Relaxed structures: PrAu2Al2

Biaxial strain was applied to PrAu2Al2 in the (110) plane. Positive strain is tensile. The atoms and the rest of the lattice relaxed, so that the only stress is the imposed one.

PrAu2Al2 (P4/nmm), -1.5% biaxial strain in the (110) plane, spin-polarized, relaxed in PBEsol (VASP):
{"group": "Cmme", "cell": {"a": 6.087, "b": 6.284, "c": 10.223}, "sites": [["Al", "4b", 0.25, 0, 0.5], ["Al", "4g", 0, 0.25, 0.1302], ["Au", "4a", 0.25, 0, 0], ["Au", "4g", 0, 0.25, 0.3707], ["Pr", "4g", 0, 0.25, 0.7509]]}

PrAu2Al2 (P4/nmm), -0.75% biaxial strain in the (110) plane, spin-polarized, relaxed in PBEsol (VASP):
{"group": "Cmme", "cell": {"a": 6.134, "b": 6.226, "c": 10.301}, "sites": [["Al", "4b", 0.25, 0, 0.5], ["Al", "4g", 0, 0.25, 0.1305], ["Au", "4a", 0.25, 0, 0], ["Au", "4g", 0, 0.25, 0.3701], ["Pr", "4g", 0, 0.25, 0.7509]]}

PrAu2Al2 (P4/nmm), +0.75% biaxial strain in the (110) plane, spin-polarized, relaxed in PBEsol (VASP):
{"group": "Cmme", "cell": {"a": 6.116, "b": 6.226, "c": 10.456}, "sites": [["Al", "4b", 0.25, 0, 0.5], ["Al", "4g", 0, 0.25, 0.8691], ["Au", "4a", 0.25, 0, 0], ["Au", "4g", 0, 0.25, 0.631], ["Pr", "4g", 0, 0.25, 0.2493]]}

PrAu2Al2 (P4/nmm), +1.5% biaxial strain in the (110) plane, spin-polarized, relaxed in PBEsol (VASP):
{"group": "Cmme", "cell": {"a": 6.067, "b": 6.273, "c": 10.534}, "sites": [["Al", "4b", 0.25, 0, 0.5], ["Al", "4g", 0, 0.25, 0.8691], ["Au", "4a", 0.25, 0, 0], ["Au", "4g", 0, 0.25, 0.6315], ["Pr", "4g", 0, 0.25, 0.2494]]}

PrAu2Al2 (P4/nmm), +1.5% biaxial strain in the (110) plane, other dimensions held, spin-polarized, relaxed in PBEsol (VASP):
{"group": "Cmme", "cell": {"a": 6.18, "b": 6.273, "c": 10.534}, "sites": [["Al", "4b", 0.25, 0, 0.5], ["Al", "4g", 0, 0.25, 0.8697], ["Au", "4a", 0.25, 0, 0], ["Au", "4g", 0, 0.25, 0.6309], ["Pr", "4g", 0, 0.25, 0.2487]]}
